InBSb2 (Cm)

InBSb2 was modelled from InGaSb2 (Cm; itself made from InSb by substitution) by replacing Ga by B.

Method
Structure relaxed by PBE in the program GPAW. Relaxed separately: the machine-learned potential MACE-MPA-0.

Computing times, on virtual CPUs of a shared server
Method | k-points | One run
PBE (GPAW) | 9×9×7 | 4 min on 2 CPUs
r2SCAN (VASP) | 9×9×7 | not given
MACE-MPA-0 | n/a | under 1 s on 1 CPU
One run is the wall time to compute the 4-atom cell from scratch, at fixed geometry with those k-points, plus any analysis of its bands, orbitals and charges, which differs between methods.

A machine-learned potential finds that this structure, once disturbed, distorts and gains at least 132 meV per atom. The density of states is a broadened average over interpolated bands, and can be 20% or more from the value at the Fermi level itself. In a related crystal, the mean Fermi velocity still moved on a denser k-mesh. The Fermi velocity is from interpolated bands, which at times puts it 10 to 20% too low.

Structure
data_InBSb2
_symmetry_space_group_name_H-M 'Cm'
_symmetry_Int_Tables_number 8
_cell_length_a 6.088
_cell_length_b 5.221
_cell_length_c 6.076
_cell_angle_alpha 90
_cell_angle_beta 111.38
_cell_angle_gamma 90
loop_
_atom_site_label
_atom_site_fract_x
_atom_site_fract_y
_atom_site_fract_z
B1 0.5144 0 0.0683
In1 0.5156 0 0.6831
Sb1 0.1315 0 0.0726
Sb2 0.8386 0 0.4259

Properties
Method | Formation energy (eV/atom) | Volume per atom (Å³) | Density of states at E_F (states/eV per atom) | Mean Fermi velocity (10⁵ m/s)
PBE | 0.527 | 22.48 | 0.45 | 6.5
MACE-MPA-0 | 0.471 | 22.59 | n/a | n/a

It has no band gap in PBE.

Stability
At 0 K, MACE-MPA-0 finds it unstable against strain. In PBE it is unstable against its elements.